Relaxed structures: InGa2Al2Sb5

Films of InGa2Al2Sb5 with (100) faces were cut to different thicknesses. Each has the bulk's composition, and bare surfaces. Indices refer to the conventional cell of the ordered crystal (Imm2). The in-plane lattice was held at the bulk's, and all atoms relaxed.

InGa2Al2Sb5 (Imm2), relaxed in PBE (GPAW):
{"group": "Imm2", "cell": {"a": 4.451, "b": 22.225, "c": 6.29}, "sites": [["Al", "4d", 0, 0.2023, 0.0007], ["Ga", "4d", 0, 0.3975, 0.9992], ["In", "2a", 0, 0, 0.9999], ["Sb", "2b", 0, 0.5, 0.2254], ["Sb", "4d", 0, 0.1053, 0.2568], ["Sb", "4d", 0, 0.3001, 0.2556]]}

The (100) surface of InGa2Al2Sb5 (Imm2), 4.5 Å film, relaxed in PBE (GPAW):
20
Lattice="6.2904 0 0 0 22.2251 0 0 0 15.2298" pbc="T T F"
Sb 4.518 8.761 6.112
Sb 4.518 13.464 6.112
Sb 4.313 0 6.243
Sb 4.51 4.39 6.288
Sb 4.51 17.835 6.288
In 3.364 11.113 7.225
Al 3.429 6.62 7.296
Al 3.429 15.605 7.296
Ga 3.362 2.229 7.39
Ga 3.362 19.996 7.39
Ga 0.216 8.883 7.84
Ga 0.216 13.342 7.84
Al 0.284 4.493 7.934
Al 0.284 17.732 7.934
In 0.219 0 8.005
Sb 1.365 6.723 8.942
Sb 1.365 15.502 8.942
Sb 1.168 11.113 8.987
Sb 1.373 2.352 9.118
Sb 1.373 19.873 9.118

The (100) surface of InGa2Al2Sb5 (Imm2), 6.7 Å film, relaxed in PBE (GPAW):
30
Lattice="6.2904 0 0 0 22.2251 0 0 0 17.4596" pbc="T T F"
Sb 4.587 0 6.135
Sb 4.83 8.745 6.247
Sb 4.83 13.48 6.247
Sb 4.77 4.398 6.294
Sb 4.77 17.827 6.294
In 3.367 11.113 6.874
Ga 3.369 2.219 6.971
Al 3.439 6.599 7.014
Al 3.439 15.626 7.014
Ga 3.369 20.006 6.971
In 5.904 0 8.73
Sb 1.342 2.313 8.73
Al 5.987 4.491 8.73
Sb 1.366 6.663 8.73
Ga 5.962 8.826 8.73
Sb 1.186 11.113 8.73
Ga 5.962 13.399 8.73
Sb 1.366 15.563 8.73
Al 5.987 17.735 8.73
Sb 1.342 19.912 8.73
Al 3.439 6.599 10.446
Al 3.439 15.626 10.446
Ga 3.369 2.219 10.489
Ga 3.369 20.006 10.489
In 3.367 11.113 10.586
Sb 4.77 4.398 11.165
Sb 4.83 8.745 11.213
Sb 4.83 13.48 11.213
Sb 4.77 17.827 11.165
Sb 4.587 0 11.325

The (100) surface of InGa2Al2Sb5 (Imm2), 8.9 Å film, relaxed in PBE (GPAW):
40
Lattice="6.2904 0 0 0 22.2251 0 0 0 19.6894" pbc="T T F"
Sb 4.577 0 6.134
Sb 4.816 8.732 6.179
Sb 4.816 13.493 6.179
Sb 4.776 4.398 6.285
Sb 4.776 17.827 6.285
In 3.451 11.113 6.948
Ga 3.446 2.222 7.098
Al 3.499 6.6 7.102
Al 3.499 15.625 7.102
Ga 3.446 20.003 7.098
In 6.075 0 8.596
Al 6.118 4.483 8.628
Ga 6.097 8.84 8.555
Ga 6.097 13.385 8.555
Al 6.118 17.742 8.628
Sb 1.262 11.113 8.733
Sb 1.436 6.67 8.799
Sb 1.436 15.555 8.799
Sb 1.445 2.323 8.856
Sb 1.445 19.902 8.856
Sb 4.59 8.79 10.834
Sb 4.59 13.435 10.834
Sb 4.581 4.442 10.89
Sb 4.581 17.783 10.89
Sb 4.407 0 10.956
Ga 2.951 2.273 11.134
Al 2.973 6.629 11.062
In 2.93 11.113 11.094
Al 2.973 15.596 11.062
Ga 2.951 19.952 11.134
Al 0.353 4.513 12.587
Ga 0.3 8.89 12.592
Ga 0.3 13.335 12.592
Al 0.353 17.712 12.587
In 0.306 0 12.741
Sb 1.631 6.714 13.404
Sb 1.631 15.511 13.404
Sb 1.671 2.381 13.51
Sb 1.671 19.844 13.51
Sb 1.432 11.113 13.556
